Relaxed structures: IrO2

Biaxial strain was applied to IrO2 in the (001) plane. Positive strain is tensile. The atoms and the rest of the lattice relaxed, so that the only stress is the imposed one.

IrO2 (P42/mnm), +0.75% biaxial strain in the (001) plane, relaxed in PBEsol (VASP):
{"group": "P4_2/mnm", "cell": {"a": 4.518, "c": 3.149}, "sites": [["Ir", "2a", 0, 0, 0], ["O", "4f", 0.192, 0.808, 0.5]]}

IrO2 (P42/mnm), +1.5% biaxial strain in the (001) plane, relaxed in PBEsol (VASP):
{"group": "P4_2/mnm", "cell": {"a": 4.552, "c": 3.133}, "sites": [["Ir", "2a", 0, 0, 0], ["O", "4f", 0.1929, 0.8071, 0.5]]}

IrO2 (P42/mnm), +1.5% biaxial strain in the (001) plane, other dimensions held, relaxed in PBEsol (VASP):
{"group": "P4_2/mnm", "cell": {"a": 4.552, "c": 3.165}, "sites": [["Ir", "2a", 0, 0, 0], ["O", "4f", 0.192, 0.808, 0.5]]}
